Relaxed structures: InGa3P2As2

Films of InGa3P2As2 with (010) faces were cut to different thicknesses. Each has the bulk's composition, and bare surfaces. Indices refer to the conventional cell of the ordered crystal (Cm). The in-plane lattice was held at the bulk's, and all atoms relaxed.

InGa3P2As2 (Cm), relaxed in r2SCAN (VASP):
{"group": "Cm", "cell": {"a": 13.283, "b": 4.005, "c": 6.955, "beta": 99.92}, "sites": [["As", "2a", 0.3022, 0, 0.4339], ["As", "2a", 0.3157, 0.5, 0.9388], ["Ga", "2a", 0.0042, 0, 0.0009], ["Ga", "2a", 0.244, 0.5, 0.2429], ["Ga", "2a", 0.2487, 0, 0.7545], ["In", "2a", 0.0028, 0.5, 0.5006], ["P", "2a", 0.0636, 0.5, 0.1725], ["P", "2a", 0.0689, 0, 0.7058]]}

The (010) surface of InGa3P2As2 (Cm), 4.0 Å film, relaxed in r2SCAN (VASP):
16
Lattice="6.9551 0.0011 0 -2.2906 13.0844 0 0 0 14.9983" pbc="T T F"
As 3.293 2.492 6.131
P 0.905 5.581 6.302
P 3.442 12.051 6.31
As -1.315 8.83 6.377
Ga 1.288 3.44 7.12
In 3.671 0.129 7.161
Ga -0.95 6.589 7.264
Ga 3.68 9.958 7.282
Ga 0.195 0.047 7.735
Ga 4.825 3.416 7.716
In 2.526 6.671 7.837
Ga 0.142 9.982 7.878
As -0.169 2.288 8.621
P 4.587 5.509 8.689
P -0.24 12.123 8.696
As 2.148 9.034 8.868

The (010) surface of InGa3P2As2 (Cm), 6.0 Å film, relaxed in r2SCAN (VASP):
24
Lattice="6.9551 0.0011 0 -2.2906 13.0844 0 0 0 16.9967" pbc="T T F"
As 3.468 2.643 6.244
P 1.028 5.653 6.249
As -1.097 8.95 6.279
P 3.657 12.227 6.344
In 3.65 0.094 6.774
Ga 1.259 3.432 6.859
Ga -0.985 6.6 6.892
Ga 3.741 9.973 6.862
As -0.182 2.303 8.498
Ga 4.438 3.187 8.498
P 4.574 5.579 8.498
In 2.133 6.38 8.498
As 2.186 9.012 8.498
Ga -0.199 9.712 8.498
P -0.196 12.095 8.498
Ga 4.512 12.882 8.498
Ga 1.259 3.432 10.138
Ga -0.985 6.6 10.104
Ga 3.741 9.973 10.135
In 3.65 0.094 10.222
P 1.028 5.653 10.748
As -1.097 8.95 10.718
P 3.657 12.227 10.652
As 3.468 2.643 10.752

The (010) surface of InGa3P2As2 (Cm), 8.0 Å film, relaxed in r2SCAN (VASP):
32
Lattice="6.9551 0.0011 0 -2.2906 13.0844 0 0 0 18.995" pbc="T T F"
As 3.488 2.654 6.214
P 1.023 5.653 6.221
As -1.117 8.948 6.273
P 3.652 12.229 6.332
In 3.696 0.141 6.892
Ga 1.318 3.465 6.934
Ga -0.933 6.633 7.003
Ga 3.761 10.001 6.96
In 2.224 6.424 8.345
Ga 4.552 3.253 8.365
Ga -0.135 9.762 8.39
Ga 4.575 12.941 8.389
As -0.108 2.338 8.533
P -0.165 12.124 8.524
P 4.642 5.618 8.578
As 2.22 9.043 8.556
As 3.365 2.501 10.439
P 3.497 12.161 10.417
P 0.98 5.581 10.471
As -1.253 8.88 10.462
Ga 1.01 3.22 10.605
Ga 5.72 6.399 10.606
Ga 3.407 9.795 10.63
In 1.079 12.966 10.65
Ga 0.213 0.091 11.992
Ga 4.906 3.458 12.035
In 2.55 6.683 12.103
Ga 0.172 10.007 12.061
As 0.028 2.405 12.722
P 4.797 5.686 12.663
As 2.343 9.196 12.781
P -0.122 12.195 12.774

The (010) surface of InGa3P2As2 (Cm), 10.0 Å film, relaxed in r2SCAN (VASP):
40
Lattice="6.9551 0.0011 0 -2.2906 13.0844 0 0 0 20.9934" pbc="T T F"
As 3.519 2.686 6.237
P 1.05 5.674 6.228
As -1.079 8.962 6.275
P 3.695 12.263 6.367
In 3.724 0.166 6.852
Ga 1.335 3.481 6.912
Ga 3.801 10.024 6.929
Ga -0.92 6.64 6.973
Ga 4.549 3.259 8.422
In 2.221 6.434 8.389
Ga -0.117 9.761 8.416
As -0.109 2.344 8.495
P 4.639 5.626 8.539
As 2.24 9.054 8.495
P -0.154 12.123 8.452
Ga 4.59 12.951 8.456
As 3.398 2.526 10.497
Ga 1.033 3.239 10.497
P 0.996 5.605 10.497
Ga 5.73 6.43 10.497
As -1.192 8.914 10.497
Ga 3.466 9.826 10.497
P 3.558 12.199 10.497
In 1.111 12.969 10.497
As -0.109 2.344 12.498
P 4.639 5.626 12.455
As 2.24 9.054 12.498
P -0.154 12.123 12.542
Ga 4.59 12.951 12.537
Ga 4.549 3.259 12.572
In 2.221 6.434 12.604
Ga -0.117 9.761 12.577
Ga -0.92 6.64 14.021
In 3.724 0.166 14.141
Ga 1.335 3.481 14.082
Ga 3.801 10.024 14.065
P 3.695 12.263 14.627
As -1.079 8.962 14.718
As 3.519 2.686 14.756
P 1.05 5.674 14.765
